Crystal record: Pb2SbTaO6 (Fm-3m)

Pb2SbTaO6 was derived from Pb2TlTaO6 (Fm-3m; itself made from ScPb2TaO6 by substitution) by replacing Tl by Sc, then replacing Sc by Sb.

PBE: plane-wave DFT (VASP), gave the structure
SevenNet-l3i5: machine-learned potential, relaxed for itself

Computing times, on virtual CPUs of a shared server
Method | k-points | One run
PBE (VASP) | 6×6×6 | 2.8 min on 1 CPU
SevenNet-l3i5 | n/a | under 1 s on 1 CPU
One run is the wall time to compute the 10-atom cell from scratch, at fixed geometry with those k-points, plus any analysis of its bands, orbitals and charges, which differs between methods.

A machine-learned potential finds that this structure, once disturbed, distorts and gains at least 146 meV per atom. Spin-orbit coupling is left out of the properties listed below, though the crystal holds Pb.

The crystal is cubic (Fm-3m). Its primitive cell in JSON:
{"lattice_angstrom": [[0.0, 4.2438, 4.2438], [4.2438, 0.0, 4.2438], [4.2438, 4.2438, 0.0]], "species": ["O", "O", "O", "O", "O", "O", "Ta", "Sb", "Pb", "Pb"], "fractional": [[0.2648, 0.2648, 0.7352], [0.7352, 0.7352, 0.2648], [0.7352, 0.2648, 0.7352], [0.2648, 0.7352, 0.2648], [0.2648, 0.7352, 0.7352], [0.7352, 0.2648, 0.2648], [0.5, 0.5, 0.5], [0.0, 0.0, 0.0], [0.25, 0.25, 0.25], [0.75, 0.75, 0.75]]}

Ta has 6 O at 2.00 Å; Sb has 6 O at 2.25 Å.

Band gap (eV): PBE gives 0.03
Formation energy (eV/atom): PBE gives −1.638, SevenNet-l3i5 gives −1.623
Volume per atom (Å³): PBE gives 15.29, SevenNet-l3i5 gives 15.28

At 0 K, SevenNet-l3i5 finds it unstable, with imaginary vibration at the zone centre (down to 181i cm⁻¹).